Relaxed structures: TaWCo6

A uniaxial stress strained TaWCo6 along [11-20]. Positive strain is tensile. The atoms and the rest of the lattice relaxed, so that the only stress is the imposed one.

TaWCo6 (P-6m2), -1.2% uniaxial strain along [11-20], relaxed in PBEsol (GPAW):
{"group": "Amm2", "cell": {"a": 4.087, "b": 5.019, "c": 8.835}, "sites": [["Co", "2a", 0, 0, 0.8387], ["Co", "2b", 0.5, 0, 0.1579], ["Co", "4d", 0, 0.2427, 0.0802], ["Co", "4e", 0.5, 0.2383, 0.9215], ["Ta", "2a", 0, 0, 0.3323], ["W", "2b", 0.5, 0, 0.6677]]}

TaWCo6 (P-6m2), +1.2% uniaxial strain along [11-20], relaxed in PBEsol (GPAW):
{"group": "Amm2", "cell": {"a": 4.068, "b": 5.141, "c": 8.764}, "sites": [["Co", "2a", 0, 0, 0.1615], ["Co", "2b", 0.5, 0, 0.8418], ["Co", "4d", 0, 0.2415, 0.9188], ["Co", "4e", 0.5, 0.2359, 0.0796], ["Ta", "2a", 0, 0, 0.6656], ["W", "2b", 0.5, 0, 0.3344]]}

TaWCo6 (P-6m2), +2.4% uniaxial strain along [11-20], relaxed in PBEsol (GPAW):
{"group": "Amm2", "cell": {"a": 4.057, "b": 5.202, "c": 8.728}, "sites": [["Co", "2a", 0, 0, 0.1615], ["Co", "2b", 0.5, 0, 0.8416], ["Co", "4d", 0, 0.2408, 0.9183], ["Co", "4e", 0.5, 0.2346, 0.0801], ["Ta", "2a", 0, 0, 0.6646], ["W", "2b", 0.5, 0, 0.3354]]}

TaWCo6 (P-6m2), +2.4% uniaxial strain along [11-20], other dimensions held, relaxed in PBEsol (GPAW):
{"group": "Amm2", "cell": {"a": 4.078, "b": 5.202, "c": 8.799}, "sites": [["Co", "2a", 0, 0, 0.1616], ["Co", "2b", 0.5, 0, 0.8418], ["Co", "4d", 0, 0.2412, 0.9186], ["Co", "4e", 0.5, 0.2351, 0.0797], ["Ta", "2a", 0, 0, 0.6651], ["W", "2b", 0.5, 0, 0.3349]]}
